Relaxed structures: Ga2NI

In Ga2NI, every Ga atom was replaced by Al or In. Each began in the structure of Ga2NI, and the atoms and the lattice relaxed within its symmetry.

Ga2NI (P-6m2), unstable to distortion according to a learned potential, relaxed in rVV10 (VASP):
{"group": "P-6m2", "cell": {"a": 3.336, "c": 18.853}, "sites": [["Ga", "2g", 0, 0, 0.4261], ["Ga", "2i", "2/3", "1/3", 0.1018], ["I", "2i", "2/3", "1/3", 0.2878], ["N", "2g", 0, 0, 0.1016]]}

Ga2NI (P-6m2), unstable to distortion according to a learned potential, relaxed in LDA (our DFT code):
{"group": "P-6m2", "cell": {"a": 3.226, "c": 18.276}, "sites": [["Ga", "2g", 0, 0, 0.4273], ["Ga", "2i", "2/3", "1/3", 0.1077], ["I", "2i", "2/3", "1/3", 0.2916], ["N", "2g", 0, 0, 0.1069]]}

Ga2NI (P-6m2), unstable to distortion according to a learned potential, relaxed in vdW-DF (SIESTA):
{"group": "P-6m2", "cell": {"a": 3.392, "c": 19.921}, "sites": [["Ga", "2g", 0, 0, 0.4266], ["Ga", "2i", "2/3", "1/3", 0.1039], ["I", "2i", "2/3", "1/3", 0.294], ["N", "2g", 0, 0, 0.1038]]}

Al2NI (P-6m2), unstable to distortion according to a learned potential, relaxed in rVV10 (VASP):
{"group": "P-6m2", "cell": {"a": 3.245, "c": 18.967}, "sites": [["Al", "2g", 0, 0, 0.4271], ["Al", "2i", "2/3", "1/3", 0.1045], ["I", "2i", "2/3", "1/3", 0.2888], ["N", "2g", 0, 0, 0.1041]]}

Al2NI (P-6m2), unstable to distortion according to a learned potential, relaxed in LDA (our DFT code):
{"group": "P-6m2", "cell": {"a": 3.177, "c": 18.244}, "sites": [["Al", "2g", 0, 0, 0.4246], ["Al", "2i", "2/3", "1/3", 0.1096], ["I", "2i", "2/3", "1/3", 0.2899], ["N", "2g", 0, 0, 0.1088]]}

Al2NI (P-6m2), unstable to distortion according to a learned potential, relaxed in vdW-DF (SIESTA):
{"group": "P-6m2", "cell": {"a": 3.289, "c": 19.451}, "sites": [["Al", "2g", 0, 0, 0.427], ["Al", "2i", "2/3", "1/3", 0.1063], ["I", "2i", "2/3", "1/3", 0.2907], ["N", "2g", 0, 0, 0.106]]}

In2NI (P-6m2), unstable to distortion according to a learned potential, relaxed in rVV10 (VASP):
{"group": "P-6m2", "cell": {"a": 3.736, "c": 19.167}, "sites": [["I", "2i", "2/3", "1/3", 0.2808], ["In", "2g", 0, 0, 0.3975], ["In", "2i", "2/3", "1/3", 0.1012], ["N", "2g", 0, 0, 0.1005]]}

In2NI (P-6m2), unstable to distortion according to a learned potential, relaxed in LDA (our DFT code):
{"group": "P-6m2", "cell": {"a": 3.614, "c": 18.735}, "sites": [["I", "2i", "2/3", "1/3", 0.282], ["In", "2g", 0, 0, 0.3972], ["In", "2i", "2/3", "1/3", 0.1053], ["N", "2g", 0, 0, 0.1044]]}

In2NI (P-6m2), unstable to distortion according to a learned potential, relaxed in vdW-DF (SIESTA):
{"group": "P-6m2", "cell": {"a": 3.816, "c": 20.794}, "sites": [["I", "2i", "2/3", "1/3", 0.2852], ["In", "2g", 0, 0, 0.3929], ["In", "2i", "2/3", "1/3", 0.1018], ["N", "2g", 0, 0, 0.1019]]}

Al2NI (P-6m2), held on the lattice of Ga2NI, relaxed in r2SCAN+rVV10 (our DFT code):
{"group": "P-6m2", "cell": {"a": 3.268, "c": 18.518}, "sites": [["Al", "2g", 0, 0, 0.4235], ["Al", "2i", "2/3", "1/3", 0.1077], ["I", "2i", "2/3", "1/3", 0.291], ["N", "2g", 0, 0, 0.1073]]}

Al2NI (P-6m2), held on the lattice of Ga2NI, relaxed in rVV10 (VASP):
{"group": "P-6m2", "cell": {"a": 3.336, "c": 18.861}, "sites": [["Al", "2g", 0, 0, 0.4243], ["Al", "2i", "2/3", "1/3", 0.1059], ["I", "2i", "2/3", "1/3", 0.2899], ["N", "2g", 0, 0, 0.1055]]}

Al2NI (P-6m2), held on the lattice of Ga2NI, relaxed in LDA (our DFT code):
{"group": "P-6m2", "cell": {"a": 3.227, "c": 18.267}, "sites": [["Al", "2g", 0, 0, 0.4237], ["Al", "2i", "2/3", "1/3", 0.1112], ["I", "2i", "2/3", "1/3", 0.2908], ["N", "2g", 0, 0, 0.1104]]}

Al2NI (P-6m2), held on the lattice of Ga2NI, relaxed in vdW-DF (SIESTA):
{"group": "P-6m2", "cell": {"a": 3.392, "c": 19.922}, "sites": [["Al", "2g", 0, 0, 0.4266], ["Al", "2i", "2/3", "1/3", 0.1093], ["I", "2i", "2/3", "1/3", 0.2963], ["N", "2g", 0, 0, 0.1091]]}
